Relaxed structures: HfNbS4

In HfNbS4, one Nb atom in 4 was replaced by V or Sb. All runs used one cell of 24 atoms, in which the atoms and the lattice relaxed.

V substituting for Nb in HfNbS4 (P2/m), 1 in 4, spin-polarized, relaxed in PBE+D3(BJ) (GPAW):
{"group": "C2/m", "cell": {"a": 11.414, "b": 13.802, "c": 8.268, "beta": 133.41}, "sites": [["Hf", "8j", 0.2465, 0.1237, 0.4972], ["Nb", "2b", 0, 0.5, 0], ["Nb", "4g", 0, 0.2428, 0], ["S", "4i", 0.029, 0, 0.3209], ["S", "4i", 0.0316, 0.5, 0.3273], ["S", "8j", 0.0312, 0.2503, 0.3263], ["S", "8j", 0.2086, 0.3743, 0.1574], ["S", "8j", 0.2087, 0.1223, 0.1581], ["V", "2a", 0, 0, 0]]}

Sb substituting for Nb in HfNbS4 (P2/m), 1 in 4, relaxed in PBE+D3(BJ) (GPAW):
{"group": "C2/m", "cell": {"a": 11.389, "b": 14.124, "c": 8.345, "beta": 132.54}, "sites": [["Hf", "8j", 0.2492, 0.3745, 0.5001], ["Nb", "2b", 0, 0.5, 0], ["Nb", "4g", 0, 0.2676, 0], ["S", "4i", 0.0327, 0.5, 0.3251], ["S", "4i", 0.0437, 0, 0.3518], ["S", "8j", 0.0317, 0.2509, 0.3233], ["S", "8j", 0.2101, 0.1353, 0.1679], ["S", "8j", 0.2136, 0.3783, 0.1599], ["Sb", "2a", 0, 0, 0]]}
